Relaxed structures: SrZrO3

In SrZrO3, a fraction x of the Zr atoms was replaced by Pb. Every composition used one cell of 20 atoms with 4 of these sites, and the atoms and the lattice relaxed.

Sr4Zr3PbO12 (P-1), relaxed in PBEsol (our DFT code):
{"group": "P-1", "cell": {"a": 5.778, "b": 5.854, "c": 8.204, "alpha": 90.14, "beta": 90.0, "gamma": 90.02}, "sites": [["O", "2i", 0.0854, 0.9751, 0.7442], ["O", "2i", 0.2115, 0.7019, 0.0452], ["O", "2i", 0.2148, 0.7149, 0.4579], ["O", "2i", 0.2853, 0.2151, 0.4589], ["O", "2i", 0.2992, 0.2126, 0.0462], ["O", "2i", 0.4211, 0.4776, 0.7494], ["Pb", "1a", 0, 0, 0], ["Sr", "2i", 0.0072, 0.4631, 0.2525], ["Sr", "2i", 0.4896, 0.9623, 0.253], ["Zr", "1b", 0, 0, 0.5], ["Zr", "1e", 0.5, 0.5, 0], ["Zr", "1h", 0.5, 0.5, 0.5]]}

Sr2ZrPbO6 (P21/c), relaxed in LDA (SIESTA):
{"group": "P2_1/c", "cell": {"a": 5.759, "b": 5.883, "c": 10.011, "beta": 125.09}, "sites": [["O", "4e", 0.1652, 0.7003, 0.9535], ["O", "4e", 0.2505, 0.214, 0.9494], ["O", "4e", 0.3478, 0.531, 0.7565], ["Pb", "2a", 0, 0, 0], ["Sr", "4e", 0.2378, 0.5456, 0.2494], ["Zr", "2d", 0.5, 0, 0.5]]}

Sr4ZrPb3O12 (P-1), relaxed in PBEsol (our DFT code):
{"group": "P-1", "cell": {"a": 5.825, "b": 5.953, "c": 8.294, "alpha": 89.67, "beta": 89.97, "gamma": 89.91}, "sites": [["O", "2i", 0.1011, 0.0367, 0.7494], ["O", "2i", 0.1996, 0.2971, 0.0559], ["O", "2i", 0.2138, 0.2967, 0.4554], ["O", "2i", 0.297, 0.7842, 0.453], ["O", "2i", 0.3003, 0.7974, 0.0539], ["O", "2i", 0.4121, 0.53, 0.7437], ["Pb", "1a", 0, 0, 0], ["Pb", "1b", 0, 0, 0.5], ["Pb", "1e", 0.5, 0.5, 0], ["Sr", "2i", 0.0091, 0.5464, 0.2541], ["Sr", "2i", 0.4847, 0.0475, 0.2531], ["Zr", "1h", 0.5, 0.5, 0.5]]}

SrPbO3 (Pnma), relaxed in r2SCAN (our DFT code):
{"group": "Pnma", "cell": {"a": 6.013, "b": 8.356, "c": 5.875}, "sites": [["O", "4c", 0.0362, 0.75, 0.097], ["O", "8d", 0.2044, 0.5511, 0.7015], ["Pb", "4a", 0, 0, 0], ["Sr", "4c", 0.0492, 0.25, 0.4874]]}

SrPbO3 (Pnma), relaxed in PBEsol (our DFT code):
{"group": "Pnma", "cell": {"a": 6.018, "b": 8.334, "c": 5.859}, "sites": [["O", "4c", 0.0408, 0.75, 0.1029], ["O", "8d", 0.2035, 0.5543, 0.7001], ["Pb", "4a", 0, 0, 0], ["Sr", "4c", 0.0519, 0.25, 0.4857]]}

SrPbO3 (Pnma), relaxed in LDA (SIESTA):
{"group": "Pnma", "cell": {"a": 6.043, "b": 8.271, "c": 5.823}, "sites": [["O", "4c", 0.048, 0.75, 0.1109], ["O", "8d", 0.202, 0.558, 0.6979], ["Pb", "4a", 0, 0, 0], ["Sr", "4c", 0.0574, 0.25, 0.4831]]}
